Computed properties of Hf2Ti4C3N3 (Cm)

The starting structure is that of TiN (Fm-3m), with 1/3 of the Ti replaced by Hf and 1/2 of the N replaced by C in one ordered arrangement.

Our DFT code relaxed the cell in r2SCAN, with our DFT code's soft PAW datasets, plane waves to 500 eV, Gaussian smearing of 0.1 eV. A copy was also relaxed with the machine-learned potential PET-OMat-S.

Computing times, on virtual CPUs of a shared Intel Xeon (Granite Rapids) server
Method | k-points | One run
r2SCAN (our DFT code) | 10×6×4 | 2 min on 6 CPUs
r2SCAN (VASP) | 10×6×4 | not given
r2SCAN+rVV10 (VASP) | 10×6×4 | not given
PET-OMat-S | n/a | under 1 s on 1 CPU
One run is the wall time to compute the 12-atom cell from scratch, at fixed geometry with those k-points, plus any analysis of its bands, orbitals and charges, which differs between methods.

The formation energy's elemental references include diamond-cubic C. The density of states is a broadened average over interpolated bands, and can be 20% or more from the value at the Fermi level itself. The k-mesh alone can make changes of about 3% in the density of states, so its trend here is hardly resolved.

The crystal is monoclinic (Cm). Its primitive cell in POSCAR format:
Hf2Ti4C3N3
1.0
0 3.1148 0
1.7948 0 -5.0858
-8.0269 -1.5574 0.0176
C N Ti Hf
3 3 4 2
Direct
0.0772 0.742 0.1544
0.2555 0.2556 0.511
0.4173 0.7526 0.8346
0.5805 0.2502 0.161
0.7536 0.7533 0.5073
0.9161 0.2466 0.8321
0.9949 0.9915 0.9899
0.4963 0.5 0.9926
0.3379 0.005 0.6758
0.8368 0.502 0.6737
0.6668 0.0005 0.3337
0.167 0.5009 0.3339

At 0 K, PET-OMat-S finds no imaginary vibration in a supercell of 48 atoms.

Property | Method and value
Formation energy (eV/atom) | r2SCAN gives −1.517, PET-OMat-S gives −1.372
Bulk modulus (GPa) | PET-OMat-S gives 249
Density of states within 0.4 eV of E_F (states/eV per atom) | r2SCAN gives 0.30